Relaxed structures: NaPd3

Biaxial strain was applied to NaPd3 in the (001) plane. Positive strain is tensile. The atoms and the rest of the lattice relaxed, so that the only stress is the imposed one.

NaPd3 (I4/mmm), +1% biaxial strain in the (001) plane, relaxed in PBEsol (GPAW):
{"group": "I4/mmm", "cell": {"a": 3.98, "c": 7.807}, "sites": [["Na", "2a", 0, 0, 0], ["Pd", "2b", 0, 0, 0.5], ["Pd", "4d", 0, 0.5, 0.25]]}

NaPd3 (I4/mmm), +2% biaxial strain in the (001) plane, relaxed in PBEsol (GPAW):
{"group": "I4/mmm", "cell": {"a": 4.019, "c": 7.695}, "sites": [["Na", "2a", 0, 0, 0], ["Pd", "2b", 0, 0, 0.5], ["Pd", "4d", 0, 0.5, 0.25]]}

NaPd3 (I4/mmm), +3% biaxial strain in the (001) plane, relaxed in PBEsol (GPAW):
{"group": "I4/mmm", "cell": {"a": 4.059, "c": 7.582}, "sites": [["Na", "2a", 0, 0, 0], ["Pd", "2b", 0, 0, 0.5], ["Pd", "4d", 0, 0.5, 0.25]]}

NaPd3 (I4/mmm), +3% biaxial strain in the (001) plane, other dimensions held, relaxed in PBEsol (GPAW):
{"group": "I4/mmm", "cell": {"a": 4.059, "c": 7.913}, "sites": [["Na", "2a", 0, 0, 0], ["Pd", "2b", 0, 0, 0.5], ["Pd", "4d", 0, 0.5, 0.25]]}
